Relaxed structures: ZrTiNbN3

One point defect at a time was put into ZrTiNbN3: N vacancy (site 1 of 3); Ti-on-Zr antisite; Zr-on-Nb antisite. The perfect cell has 30 atoms. Its lattice was held, and the atoms relaxed.

ZrTiNbN3 (Imm2), relaxed in r2SCAN:
{"group": "Imm2", "cell": {"a": 3.117, "b": 4.412, "c": 9.423}, "sites": [["N", "2b", 0, 0.5, 0.3417], ["N", "2b", 0, 0.5, 0.659], ["N", "2b", 0, 0.5, 0.9986], ["Nb", "2a", 0, 0, 0.6633], ["Ti", "2a", 0, 0, 0.0067], ["Zr", "2a", 0, 0, 0.3307]]}

ZrTiNbN3 (Imm2), relaxed in r2SCAN+rVV10:
{"group": "Imm2", "cell": {"a": 3.112, "b": 4.405, "c": 9.399}, "sites": [["N", "2b", 0, 0.5, 0.3419], ["N", "2b", 0, 0.5, 0.6586], ["N", "2b", 0, 0.5, 0.9989], ["Nb", "2a", 0, 0, 0.6637], ["Ti", "2a", 0, 0, 0.0063], ["Zr", "2a", 0, 0, 0.3306]]}

A neutral N vacancy (site 1 of 3) in ZrTiNbN3 (Imm2), 30-atom cell, relaxed in r2SCAN:
29
Lattice="-4.676 -2.206 -4.7115 -4.676 -2.206 4.7115 -6.2346 4.412 0" pbc="T T T"
N -6.233 -2.215 -3.225
Nb -9.32 -0.004 -3.184
N -9.355 2.203 -3.22
Nb -6.243 -0.005 -3.147
Zr -7.772 -2.208 -1.609
Zr -4.677 -2.2 -1.605
Zr -7.793 2.206 -1.584
N -10.891 0.001 -1.495
N -7.796 -0.001 -1.495
N -4.676 0 -1.48
N -6.237 -2.228 -0.024
Ti -9.366 0.055 0.036
N -9.358 2.22 0.014
N -6.229 2.192 0.014
Ti -6.22 4.357 0.036
Ti -6.227 -0.06 0.071
Ti -12.469 0 0.068
Ti -3.125 0.06 0.071
Nb -4.708 -2.202 1.527
N -10.907 0.003 1.492
N -7.794 0.009 1.486
N -4.676 0 1.494
Nb -7.785 -2.201 1.564
Nb -7.793 2.206 1.569
Zr -9.351 -0.006 3.107
Zr -6.256 0.002 3.102
N -6.232 -2.205 3.216
N -9.372 2.205 3.217
N -7.791 0.022 4.688

A neutral N vacancy (site 1 of 3) in ZrTiNbN3 (Imm2), 30-atom cell, relaxed in PBEsol:
29
Lattice="-4.6427 -2.1935 -4.666 -4.6427 -2.1935 4.666 -6.1903 4.387 0" pbc="T T T"
N -6.19 -2.195 -3.202
N -9.297 2.202 -3.2
Nb -9.256 0.007 -3.138
Nb -6.231 -0.001 -3.081
Zr -7.713 -2.198 -1.603
Zr -4.645 -2.188 -1.586
Zr -7.738 2.193 -1.578
N -10.811 -0.002 -1.479
N -7.747 -0.005 -1.475
N -4.643 0 -1.485
N -12.371 -2.176 -0.01
N -6.199 -2.211 -0.01
Ti -6.178 -0.051 0.045
Ti -12.381 0 0.046
Ti -9.292 0.086 0.026
Ti -3.107 0.051 0.045
N -9.286 2.213 0.023
N -6.19 2.174 0.023
Ti -6.184 4.301 0.026
Nb -4.672 -2.2 1.528
N -10.822 -0.008 1.466
N -7.738 0.002 1.464
N -4.643 0 1.472
Nb -7.697 -2.193 1.585
Nb -7.738 2.193 1.569
Zr -9.283 -0.005 3.081
Zr -6.215 0.005 3.063
N -6.181 -2.189 3.192
N -9.308 2.195 3.188

A neutral Ti-on-Zr antisite in ZrTiNbN3 (Imm2), 30-atom cell, relaxed in r2SCAN:
30
Lattice="-4.676 -2.206 -4.7115 -4.676 -2.206 4.7115 -6.2346 4.412 0" pbc="T T T"
Ti -4.704 -2.175 -4.659
N -6.249 -2.215 -3.196
Nb -6.235 0 -3.237
N -9.352 2.206 -3.239
Nb -9.43 -0.017 -3.138
Zr -7.831 -2.206 -1.581
Zr -10.9 2.205 -1.593
Zr -7.803 2.207 -1.593
N -10.91 -0.074 -1.461
N -7.79 0.006 -1.513
N -4.679 -0.006 -1.513
N -9.377 -2.211 -0.029
N -6.241 -2.206 -0.041
Ti -9.4 -0.046 0.033
Ti -3.069 0.046 0.033
N -9.352 2.206 0.041
N -6.228 2.206 -0.041
Ti -12.442 -0.031 0.053
Ti -6.235 0 0.106
N -10.897 0.009 1.516
N -7.771 0.003 1.524
N -4.698 -0.003 1.524
Nb -7.716 -2.189 1.573
Nb -4.764 -2.184 1.554
Nb -7.705 2.184 1.554
Zr -9.315 0 3.131
Ti -6.235 0 3.083
N -9.352 2.206 3.177
N -6.235 -2.132 3.25
N -7.768 0.005 4.682

A neutral Ti-on-Zr antisite in ZrTiNbN3 (Imm2), 30-atom cell, relaxed in PBEsol:
30
Lattice="-4.6427 -2.1935 -4.666 -4.6427 -2.1935 4.666 -6.1903 4.387 0" pbc="T T T"
Ti -4.664 -2.153 -4.638
N -6.196 -2.203 -3.181
Nb -6.19 0 -3.169
N -9.285 2.193 -3.209
Nb -9.315 -0.017 -3.109
Zr -7.763 -2.192 -1.571
Zr -10.826 2.183 -1.571
Zr -7.744 2.204 -1.571
N -10.824 -0.074 -1.476
N -7.731 0.009 -1.488
N -4.65 -0.009 -1.488
N -9.321 -2.196 -0.031
N -6.196 -2.197 -0.005
Ti -12.36 -0.041 0.028
Ti -9.313 -0.04 0.023
Ti -3.068 0.04 0.023
N -9.285 2.193 0.036
N -6.185 2.197 -0.005
Ti -6.19 0 0.075
N -10.828 0.009 1.485
N -7.699 -0.001 1.513
N -4.681 0.001 1.513
Nb -7.709 -2.176 1.557
Nb -4.682 -2.168 1.551
Nb -7.699 2.168 1.551
Zr -9.26 -0.002 3.095
Ti -6.19 0 3.069
N -6.2 -2.12 3.19
N -9.285 2.193 3.167
N -7.703 0.002 4.635

A neutral Zr-on-Nb antisite in ZrTiNbN3 (Imm2), 30-atom cell, relaxed in r2SCAN:
30
Lattice="-4.676 -2.206 -4.7115 -4.676 -2.206 4.7115 -6.2346 4.412 0" pbc="T T T"
N -7.793 0 -4.66
Ti -4.676 -2.206 -4.616
N -6.269 -2.212 -3.227
Nb -9.451 -0.017 -3.169
Nb -6.135 0.017 -3.169
N -9.317 2.212 -3.227
Zr -7.769 -2.183 -1.572
Zr -4.676 -2.206 -1.631
Zr -7.818 2.183 -1.572
N -7.793 0 -1.545
N -10.899 0.008 -1.445
N -4.687 -0.008 -1.445
N -9.351 -2.234 -0.057
N -6.236 2.234 -0.057
N -6.252 -2.202 0.013
Ti -12.491 -0.04 0.015
Ti -3.095 0.04 0.015
N -9.335 2.202 0.013
Ti -9.351 -0.063 0.063
Ti -6.236 0.063 0.063
Zr -4.676 -2.206 1.544
N -10.92 -0.005 1.509
N -7.793 0 1.475
N -4.666 0.005 1.509
Nb -7.888 -2.188 1.562
Nb -7.699 2.188 1.562
Zr -9.327 -0.017 3.119
Zr -6.26 0.017 3.119
N -6.248 -2.206 3.194
N -9.338 2.206 3.194

A neutral Zr-on-Nb antisite in ZrTiNbN3 (Imm2), 30-atom cell, relaxed in PBEsol:
30
Lattice="-4.6427 -2.1935 -4.666 -4.6427 -2.1935 4.666 -6.1903 4.387 0" pbc="T T T"
Ti -4.643 -2.193 -4.599
N -7.738 0 -4.622
N -6.209 -2.204 -3.197
N -9.267 2.204 -3.197
Nb -9.332 -0.004 -3.128
Nb -6.144 0.004 -3.128
Zr -7.724 -2.178 -1.562
Zr -4.643 -2.193 -1.597
Zr -7.751 2.178 -1.562
N -10.824 0.006 -1.462
N -7.738 0 -1.516
N -4.651 -0.006 -1.462
N -9.288 -2.205 -0.017
N -6.206 -2.192 0.01
Ti -12.397 -0.027 0.01
Ti -9.274 -0.029 0.037
Ti -6.202 0.029 0.037
Ti -3.078 0.027 0.01
N -9.27 2.192 0.01
N -6.188 2.205 -0.017
Nb -7.787 -2.181 1.546
Zr -4.643 -2.193 1.544
N -10.831 -0.015 1.481
N -7.738 0 1.466
N -4.645 0.015 1.481
Nb -7.689 2.181 1.546
Zr -9.266 -0.014 3.098
Zr -6.21 0.014 3.098
N -6.203 -2.193 3.178
N -9.273 2.193 3.178

A neutral Zr-on-Nb antisite in ZrTiNbN3 (Imm2), 30-atom cell, relaxed in r2SCAN+rVV10:
30
Lattice="-4.6676 -2.2023 -4.6993 -4.6676 -2.2023 4.6993 -6.2235 4.4047 0" pbc="T T T"
Ti -4.668 -2.202 -4.605
N -7.779 0 -4.642
N -6.26 -2.208 -3.222
Nb -9.435 -0.015 -3.155
Nb -6.124 0.015 -3.155
N -9.299 2.208 -3.222
Zr -7.756 -2.181 -1.571
Zr -4.668 -2.202 -1.626
Zr -7.803 2.181 -1.571
N -7.779 0 -1.541
N -10.88 0.009 -1.44
N -4.679 -0.009 -1.44
N -9.335 -2.228 -0.054
N -6.224 2.228 -0.054
N -6.241 -2.198 0.014
Ti -12.465 -0.036 0.01
Ti -3.093 0.036 0.01
N -9.318 2.198 0.014
Ti -9.331 -0.058 0.061
Ti -6.228 0.058 0.061
Zr -4.668 -2.202 1.543
N -10.9 -0.006 1.502
N -7.779 0 1.468
N -4.658 0.006 1.502
Nb -7.871 -2.187 1.561
Nb -7.688 2.187 1.561
Zr -9.308 -0.017 3.109
Zr -6.25 0.017 3.109
N -6.237 -2.202 3.188
N -9.322 2.202 3.188
